Relaxed structures: WNbTe4

Biaxial strain was applied to a sheet of WNbTe4 in its plane. Positive strain is tensile. Only the atoms relaxed in the strained cells.

A sheet of WNbTe4, relaxed in PBEsol (GPAW):
6
Lattice="6.4707 0 0 0 3.2992 0 0 0 17.2015" pbc="T T F"
Te 1.094 0 6.45
Te 4.237 1.65 7.087
Nb 0.287 1.65 8.516
W 2.639 0 8.677
Te 5.085 0 10.162
Te 1.938 1.65 10.708

A sheet of WNbTe4, -1% biaxial strain in its plane, relaxed in r2SCAN (VASP):
6
Lattice="6.4851 0 0 0 3.3424 0 0 0 17.2015" pbc="T T F"
Te 1.079 0 6.436
Te 4.238 1.671 7.067
Nb 0.294 1.671 8.518
W 2.642 0 8.675
Te 5.105 0 10.186
Te 1.957 1.671 10.716

A sheet of WNbTe4, -1% biaxial strain in its plane, relaxed in PBEsol (GPAW):
6
Lattice="6.406 0 0 0 3.2664 0 0 0 17.2015" pbc="T T F"
Te 1.082 0 6.438
Te 4.203 1.633 7.066
Nb 0.281 1.633 8.517
W 2.614 0 8.675
Te 5.033 0 10.183
Te 1.915 1.633 10.719

A sheet of WNbTe4, +1% biaxial strain in its plane, relaxed in r2SCAN (VASP):
6
Lattice="6.6161 0 0 0 3.41 0 0 0 17.2015" pbc="T T F"
Te 1.094 0 6.464
Te 4.304 1.705 7.105
Nb 0.305 1.705 8.52
W 2.692 0 8.676
Te 5.216 0 10.141
Te 2.013 1.705 10.692

A sheet of WNbTe4, +1% biaxial strain in its plane, relaxed in PBEsol (GPAW):
6
Lattice="6.5354 0 0 0 3.3324 0 0 0 17.2015" pbc="T T F"
Te 1.104 0 6.462
Te 4.271 1.666 7.107
Nb 0.293 1.666 8.515
W 2.663 0 8.677
Te 5.139 0 10.139
Te 1.964 1.666 10.697

A sheet of WNbTe4, +2% biaxial strain in its plane, relaxed in r2SCAN (VASP):
6
Lattice="6.6816 0 0 0 3.4437 0 0 0 17.2015" pbc="T T F"
Te 1.091 0 6.481
Te 4.332 1.722 7.133
Nb 0.313 1.722 8.525
W 2.714 0 8.676
Te 5.273 0 10.102
Te 2.055 1.722 10.681

A sheet of WNbTe4, +2% biaxial strain in its plane, relaxed in PBEsol (GPAW):
6
Lattice="6.6001 0 0 0 3.3654 0 0 0 17.2015" pbc="T T F"
Te 1.111 0 6.475
Te 4.304 1.683 7.129
Nb 0.299 1.683 8.516
W 2.687 0 8.678
Te 5.193 0 10.114
Te 1.992 1.683 10.686
